Tetragonal BaPdTe from first principles

BaPdTe was modelled from SrPdTe (I41md) by replacing Sr by Ba.

VASP relaxed the cell in r2SCAN, with PBE PAW potentials (Pd, Te, Ba_sv_GW), a 520 eV cutoff, Gaussian smearing of 0.02 eV. That geometry also served for the hybrid HSE06 (VASP). A copy was also relaxed with PBEsol (VASP).

Computing times, on virtual CPUs of a shared Intel Xeon server
Method | k-points | One run
r2SCAN (VASP) | 6×6×6 | not given
r2SCAN (GPAW) | 6×6×6 | 13 min on 8 CPUs
PBEsol (VASP) | 6×6×6 | not given
rSCAN (VASP) | 6×6×6 | not given
SOGGA11-X (VASP) | 3×3×3 | not given
HSE06 (VASP) | 3×3×3 | not given
One run is the wall time to compute the 6-atom cell from scratch, at fixed geometry with those k-points, plus any analysis of its bands, orbitals and charges, which differs between methods.

Spin-orbit coupling is left out of the properties listed below, though the crystal holds Te. For the thermal conductivity, force constants were fitted to randomly displaced supercells, with k-meshes of their own, for the phonons' Boltzmann equation with three-phonon, four-phonon and isotope scattering. The crystal is perfect, ordered and at its 0 K volume, and conduction and scattering by electrons are left out. With r2SCAN or PBEsol, half of about 90 measured crystals came within a fifth and nine in ten within a factor of 2, not counting the softest and most anharmonic, for which no value is given. Heat that tunnels between modes is added, by Wigner's formula. Where no program gave Born charges under r2SCAN, PBEsol's were used, which in eleven tests changed a value by up to 4%.

Tetragonal, I41md (No. 109), with a = 4.660 Å, c = 16.349 Å
Ba 4a (0, 0, 0.9983)
Pd 4a (0, 0, 0.5810)
Te 4a (0, 0, 0.4144)

Property | r2SCAN | HSE06 | PBEsol
Band gap (eV) | 0.53 | 1.02 | 0.34
Formation energy (eV/atom) | −1.353 | n/a | −1.198
Volume per atom (Å³) | 29.59 | n/a | 28.32
Mean lattice thermal conductivity at 300 K (W/(m K)) | 2.00 | n/a | 2.22

In r2SCAN the gap is direct; the valence edge is mainly Pd d and Te p; the conduction edge is mainly Pd s and Pd d. SOGGA11-X typically makes a semiconductor's gap 1.6 eV too wide. The hybrid SOGGA11-X in the program VASP disagrees on the band gap, giving 2.52 eV.

At 0 K, r2SCAN finds no imaginary vibration at the zone centre.